Y2ZnSi (Amm2)

This crystal was modelled from Y2ZnAl (Amm2) by replacing Al by Si.

Our DFT code relaxed the cell in r2SCAN, with our DFT code's soft PAW datasets, plane waves to 500 eV, Gaussian smearing of 0.1 eV. A copy was also relaxed with the hybrid HSE06 (our DFT code).

Computing times, on virtual CPUs of a shared Intel Xeon server
Method | k-points | One run
r2SCAN (our DFT code) | 9×11×11 | 1.9 min on 1 CPU
r2SCAN+SOC (our DFT code) | 9×11×11 | 2.5 min on 2 CPUs
r2SCAN-L (VASP) | 9×11×11 | not given
HSE12 (our DFT code) | 7×9×9 | 2.4 min on 4 CPUs
HSE06 (our DFT code) | 7×9×9 | 2.9 min on 4 CPUs
One run is the wall time to compute the 4-atom cell from scratch, at fixed geometry with those k-points, plus any analysis of its bands, orbitals and charges, which differs between methods.

The plasma energy is the unscreened one, from the bands' slopes on the Fermi surface, which was sampled on a fine grid of its own, and not on the k-mesh. It is not the plasmon's energy, which is shifted by transitions between bands. Among metals that have been measured, Drude fits to optical data mostly come within 10% of such values for simple and noble metals. They are up to about 40% lower for transition metals and their compounds, and lower still for strongly correlated ones. The mean over directions is a root mean square. The product ρλ of resistivity and mean free path follows from the Fermi surface alone, which was sampled on a fine grid of its own, and not on the k-mesh. It assumes one mean free path λ for all electrons, and gives neither ρ nor λ by itself. The smaller it is, the less resistivity a thin film's or wire's surfaces add. As a guide to real films it is rough: among metals that have been measured, fits to resistivity against thickness match it for some, and are larger for most, at times tenfold. The mean over directions is a harmonic one. HSE06 tends to make a metal's bands too wide and its moments too large, so a GGA is often nearer to measurement.

Orthorhombic, Amm2 (No. 38), with a = 4.044 Å, b = 4.214 Å, c = 10.763 Å
Si 2b (1/2, 0, 0.4184)
Zn 2a (0, 0, 0.2756)
Y 2a (0, 0, 0.9863), 2b (1/2, 0, 0.7044)

Property | r2SCAN | HSE06
Formation energy (eV/atom) | −0.681 | −0.673
Volume per atom (Å³) | 22.92 | 23.07
Drude plasma energy (mean over directions), in eV | 2.89 | n/a
Resistivity times mean free path, ρλ (mean over directions), in 10⁻¹⁶ Ω m² | 17.2 | n/a

It has no band gap in r2SCAN, and the states at the Fermi level are mainly Y d. It has none in HSE12 or HSE06 either.

At 0 K, PBEsol in our DFT code finds no imaginary vibration in a supercell of 192 atoms.